Relaxed structures: ZrMnRh2

In ZrMnRh2, every Mn atom was replaced by Cr or Ni. Each began in the structure of ZrMnRh2, and the atoms and the lattice relaxed within its symmetry.

ZrMnRh2 (P4/mmm), spin-polarized, relaxed in r2SCAN (VASP):
{"group": "P4/mmm", "cell": {"a": 4.275, "c": 3.45}, "sites": [["Mn", "1c", 0.5, 0.5, 0], ["Rh", "2e", 0, 0.5, 0.5], ["Zr", "1a", 0, 0, 0]]}

ZrCrRh2 (Pmmm), spin-polarized, relaxed in PBEsol (VASP):
{"group": "Pmmm", "cell": {"a": 3.605, "b": 4.083, "c": 4.121}, "sites": [["Cr", "1g", 0, 0.5, 0.5], ["Rh", "1d", 0.5, 0, 0.5], ["Rh", "1f", 0.5, 0.5, 0], ["Zr", "1a", 0, 0, 0]]}

ZrNiRh2 (started in Pmmm), relaxed in PBEsol (VASP) (doubtful: it relaxed to a cell whose proportions differ from the given one's by over 8%):
{"group": "P4/mmm", "cell": {"a": 3.889, "c": 3.755}, "sites": [["Ni", "1c", 0.5, 0.5, 0], ["Rh", "2e", 0, 0.5, 0.5], ["Zr", "1a", 0, 0, 0]]}
